Relaxed structures: SbNS2Cl6

In SbNS2Cl6, every Sb atom was replaced by P, As or Bi. Each began in the structure of SbNS2Cl6, and the atoms and the lattice relaxed within its symmetry.

SbNS2Cl6 (Immm), relaxed in rev-vdW-DF2 (VASP):
{"group": "Immm", "cell": {"a": 7.003, "b": 7.879, "c": 9.171}, "sites": [["Cl", "4g", 0, 0.3045, 0], ["Cl", "8m", 0.2477, 0, 0.1843], ["N", "2c", 0, 0, 0.5], ["S", "4h", 0, 0.1899, 0.5], ["Sb", "2a", 0, 0, 0]]}

PNS2Cl6 (Immm), relaxed in rev-vdW-DF2 (VASP):
{"group": "Immm", "cell": {"a": 6.817, "b": 7.547, "c": 8.944}, "sites": [["Cl", "4g", 0, 0.2867, 0], ["Cl", "8m", 0.2271, 0, 0.1717], ["N", "2c", 0, 0, 0.5], ["P", "2a", 0, 0, 0], ["S", "4h", 0, 0.1982, 0.5]]}

PNS2Cl6 (Immm), relaxed in r2SCAN+D3(BJ) (VASP):
{"group": "Immm", "cell": {"a": 6.838, "b": 7.566, "c": 8.951}, "sites": [["Cl", "4g", 0, 0.2836, 0], ["Cl", "8m", 0.2242, 0, 0.1701], ["N", "2c", 0, 0, 0.5], ["P", "2a", 0, 0, 0], ["S", "4h", 0, 0.1962, 0.5]]}

AsNS2Cl6 (Immm), relaxed in rev-vdW-DF2 (VASP):
{"group": "Immm", "cell": {"a": 6.89, "b": 7.648, "c": 9.033}, "sites": [["As", "2a", 0, 0, 0], ["Cl", "4g", 0, 0.2984, 0], ["Cl", "8m", 0.2377, 0, 0.1785], ["N", "2c", 0, 0, 0.5], ["S", "4h", 0, 0.1956, 0.5]]}

AsNS2Cl6 (Immm), relaxed in r2SCAN+D3(BJ) (VASP):
{"group": "Immm", "cell": {"a": 6.903, "b": 7.666, "c": 9.039}, "sites": [["As", "2a", 0, 0, 0], ["Cl", "4g", 0, 0.2939, 0], ["Cl", "8m", 0.2338, 0, 0.1763], ["N", "2c", 0, 0, 0.5], ["S", "4h", 0, 0.1937, 0.5]]}

BiNS2Cl6 (Immm), relaxed in rev-vdW-DF2 (VASP):
{"group": "Immm", "cell": {"a": 7.109, "b": 7.929, "c": 9.232}, "sites": [["Bi", "2a", 0, 0, 0], ["Cl", "4g", 0, 0.3167, 0], ["Cl", "8m", 0.2433, 0.5, 0.3096], ["N", "2c", 0, 0, 0.5], ["S", "4h", 0, 0.1887, 0.5]]}

BiNS2Cl6 (Immm), relaxed in r2SCAN+D3(BJ) (VASP):
{"group": "Immm", "cell": {"a": 7.105, "b": 7.958, "c": 9.237}, "sites": [["Bi", "2a", 0, 0, 0], ["Cl", "4g", 0, 0.3118, 0], ["Cl", "8m", 0.247, 0.5, 0.3114], ["N", "2c", 0, 0, 0.5], ["S", "4h", 0, 0.1867, 0.5]]}

AsNS2Cl6 (Immm), held on the lattice of SbNS2Cl6, relaxed in HSE06+D3 (VASP):
{"group": "Immm", "cell": {"a": 7.167, "b": 8.038, "c": 9.5}, "sites": [["As", "2a", 0, 0, 0], ["Cl", "4g", 0, 0.2792, 0], ["Cl", "8m", 0.2237, 0, 0.1666], ["N", "2c", 0, 0, 0.5], ["S", "4h", 0, 0.1836, 0.5]]}

AsNS2Cl6 (Immm), held on the lattice of SbNS2Cl6, relaxed in rev-vdW-DF2 (VASP):
{"group": "Immm", "cell": {"a": 7.003, "b": 7.88, "c": 9.169}, "sites": [["As", "2a", 0, 0, 0], ["Cl", "4g", 0, 0.2908, 0], ["Cl", "8m", 0.2343, 0, 0.1756], ["N", "2c", 0, 0, 0.5], ["S", "4h", 0, 0.1899, 0.5]]}

AsNS2Cl6 (Immm), held on the lattice of SbNS2Cl6, relaxed in r2SCAN+D3(BJ) (VASP):
{"group": "Immm", "cell": {"a": 7.004, "b": 7.892, "c": 9.168}, "sites": [["As", "2a", 0, 0, 0], ["Cl", "4g", 0, 0.2865, 0], ["Cl", "8m", 0.2309, 0, 0.1736], ["N", "2c", 0, 0, 0.5], ["S", "4h", 0, 0.1883, 0.5]]}
